Relaxed structures: InAlAsSb

Biaxial strain was applied to InAlAsSb in the (100) plane. Positive strain is tensile. Indices refer to the conventional cell of the ordered crystal (Pmm2). On the tetragonal axes of the simpler crystal in which As and Sb aren't told apart, (100) is of the type {100}. The atoms and the rest of the lattice relaxed, so that the only stress is the imposed one.

InAlAsSb (Pmm2), -1.2% biaxial strain in the (100) plane, relaxed in r2SCAN (VASP):
{"group": "Pmm2", "cell": {"a": 4.3, "b": 4.339, "c": 6.062}, "sites": [["Al", "1a", 0, 0, 0.0195], ["As", "1b", 0, 0.5, 0.2292], ["In", "1d", 0.5, 0.5, 0.4831], ["Sb", "1c", 0.5, 0, 0.7682]]}

InAlAsSb (Pmm2), -1.2% biaxial strain in the (100) plane, relaxed in PBEsol (Quantum ESPRESSO):
{"group": "Pmm2", "cell": {"a": 4.284, "b": 4.332, "c": 6.027}, "sites": [["Al", "1a", 0, 0, 0.0193], ["As", "1b", 0, 0.5, 0.2295], ["In", "1d", 0.5, 0.5, 0.4834], ["Sb", "1c", 0.5, 0, 0.7678]]}

InAlAsSb (Pmm2), -2.4% biaxial strain in the (100) plane, relaxed in r2SCAN (VASP):
{"group": "Pmm2", "cell": {"a": 4.248, "b": 4.377, "c": 5.988}, "sites": [["Al", "1a", 0, 0, 0.0216], ["As", "1b", 0, 0.5, 0.227], ["In", "1d", 0.5, 0.5, 0.4848], ["Sb", "1c", 0.5, 0, 0.7666]]}

InAlAsSb (Pmm2), -2.4% biaxial strain in the (100) plane, relaxed in PBEsol (Quantum ESPRESSO):
{"group": "Pmm2", "cell": {"a": 4.232, "b": 4.373, "c": 5.954}, "sites": [["Al", "1a", 0, 0, 0.0216], ["As", "1b", 0, 0.5, 0.227], ["In", "1d", 0.5, 0.5, 0.4852], ["Sb", "1c", 0.5, 0, 0.7661]]}

InAlAsSb (Pmm2), -3.6% biaxial strain in the (100) plane, relaxed in r2SCAN (VASP):
{"group": "Pmm2", "cell": {"a": 4.196, "b": 4.419, "c": 5.915}, "sites": [["Al", "1a", 0, 0, 0.024], ["As", "1b", 0, 0.5, 0.2244], ["In", "1d", 0.5, 0.5, 0.4867], ["Sb", "1c", 0.5, 0, 0.7649]]}

InAlAsSb (Pmm2), -3.6% biaxial strain in the (100) plane, relaxed in PBEsol (Quantum ESPRESSO):
{"group": "Pmm2", "cell": {"a": 4.18, "b": 4.418, "c": 5.88}, "sites": [["Al", "1a", 0, 0, 0.0243], ["As", "1b", 0, 0.5, 0.2241], ["In", "1d", 0.5, 0.5, 0.4873], ["Sb", "1c", 0.5, 0, 0.7643]]}

InAlAsSb (Pmm2), -3.6% biaxial strain in the (100) plane, other dimensions held, relaxed in r2SCAN (VASP):
{"group": "Pmm2", "cell": {"a": 4.196, "b": 4.305, "c": 5.915}, "sites": [["Al", "1a", 0, 0, 0.0223], ["As", "1b", 0, 0.5, 0.2265], ["In", "1d", 0.5, 0.5, 0.4841], ["Sb", "1c", 0.5, 0, 0.7672]]}

InAlAsSb (Pmm2), -3.6% biaxial strain in the (100) plane, other dimensions held, relaxed in PBEsol (Quantum ESPRESSO):
{"group": "Pmm2", "cell": {"a": 4.18, "b": 4.295, "c": 5.88}, "sites": [["Al", "1a", 0, 0, 0.0221], ["As", "1b", 0, 0.5, 0.2266], ["In", "1d", 0.5, 0.5, 0.4844], ["Sb", "1c", 0.5, 0, 0.7669]]}
